Crystal record: AgNi2In (P63/mmc)

AgNi2In was modelled from MgNi2In (P63/mmc) by replacing Mg by Ag.

Method
We optimised the atoms and lattice with plane-wave r2SCAN in our DFT code, keeping the symmetry. For comparison we relaxed it with PBEsol (our DFT code).

Computing times, on virtual CPUs of a shared AMD EPYC server
Method | k-points | One run
r2SCAN (our DFT code) | 10×10×5 | 48 s on 1 CPU
PBEsol (our DFT code) | 10×10×5 | 36 s on 1 CPU
r2SCAN+rVV10 (our DFT code) | 10×10×5 | 79 s on 1 CPU
OFR2 (VASP) | 10×10×5 | not given
HSE06 (our DFT code) | 8×8×4 | 37 s on 6 CPUs
HSE12 (our DFT code) | 8×8×4 | 40 s on 6 CPUs
One run is the wall time to compute the 8-atom cell from scratch, at fixed geometry with those k-points, plus any analysis of its bands, orbitals and charges, which differs between methods.

The properties listed below are for a state with no moment on Ni. The resistivity is only the part that phonons cause in a perfect, ordered crystal, by the Boltzmann equation with harmonic phonons and no thermal expansion. In tests, half of 74 compounds measured 1.1 to 2 times r2SCAN's value, or 1.2 to 2.1 times PBEsol's, in part from their defects. A quarter measured more, carbides often several times as much, and a few about a third less than was computed. The mean over directions is the inverse of the mean conductivity, and is near a polycrystal's value.

Structure
The crystal is hexagonal (P63/mmc). Its primitive cell in extended XYZ format, in Å:
8
Lattice="4.2854 0 0 -2.1427 3.7112 0 0 0 7.5884" pbc="T T T"
Ag 0 0 0
Ag 0 0 3.794
Ni 0 2.474 4.492
Ni 2.143 1.237 3.096
Ni 2.143 1.237 0.698
Ni 0 2.474 6.89
In 0 2.474 1.897
In 2.143 1.237 5.691

Properties
Formation energy (eV/atom): r2SCAN gives 0.100, PBEsol gives 0.068
Volume per atom (Å³): r2SCAN gives 15.09, PBEsol gives 14.82
Resistivity from phonons at 300 K (mean over directions), in μΩ cm: r2SCAN gives 12.4, PBEsol gives 13.0
Bulk modulus (GPa): PBEsol gives 139

It has no band gap in r2SCAN, and the states at the Fermi level are mainly Ni d. It has none in HSE06 or HSE12 either.

Stability
At 0 K, r2SCAN finds no imaginary vibration in a supercell of 256 atoms, though the machine-learned potential SevenNet-0 finds it unstable, with imaginary vibration in a supercell of 32 atoms (down to 43i cm⁻¹). In r2SCAN it is unstable against its elements.